VSn2Se6 (R-3)

The starting structure is that of SnSe2 (P-3m1), with 1/3 of the Sn replaced by V in one ordered arrangement.

The geometry is from r2SCAN+D3(BJ) (VASP, 500 eV cutoff) under symmetry constraints. Single-point runs followed with optB88-vdW (Quantum ESPRESSO). Values from rev-vdW-DF2 (VASP) follow a separate relaxation.

Computing times, on virtual CPUs of a shared Intel Xeon server
Method | k-points | One run
r2SCAN+D3(BJ) (VASP) | 6×6×6 | not given
r2SCAN+D3(BJ) (GPAW) | 6×6×6 | 4.4 min on 8 CPUs
rev-vdW-DF2 (VASP) | 6×6×6 | not given
optB88-vdW (Quantum ESPRESSO) | 6×6×6 | not given
r2SCAN+rVV10 (VASP) | 6×6×6 | not given
One run is the wall time to compute the 9-atom cell from scratch, at fixed geometry with those k-points, plus any analysis of its bands, orbitals and charges, which differs between methods.

The density of states is a broadened average over interpolated bands, and can be 20% or more from the value at the Fermi level itself.

Property | r2SCAN+D3(BJ) | rev-vdW-DF2 | optB88-vdW
Formation energy (eV/atom) | −0.487 | −0.415 | n/a
Volume per atom (Å³) | 24.18 | 23.91 | n/a
Density of states at E_F (states/eV per atom) | 0.43 | 0.54 | 0.50

It has no band gap in r2SCAN+D3(BJ), and the states at the Fermi level are mainly V d and Se p.

The crystal is trigonal (R-3). Its primitive cell in extended XYZ format, in Å:
9
Lattice="3.277 1.892 5.8505 -3.277 1.892 5.8505 0 -3.7839 5.8505" pbc="T T T"
V 0 0 0
Se -1.265 1.883 7.339
Se 0.998 2.037 10.212
Se -0.998 -2.037 7.339
Se 1.265 -1.883 10.212
Se 2.264 0.154 7.339
Se -2.264 -0.154 10.212
Sn 0 0 11.715
Sn 0 0 5.837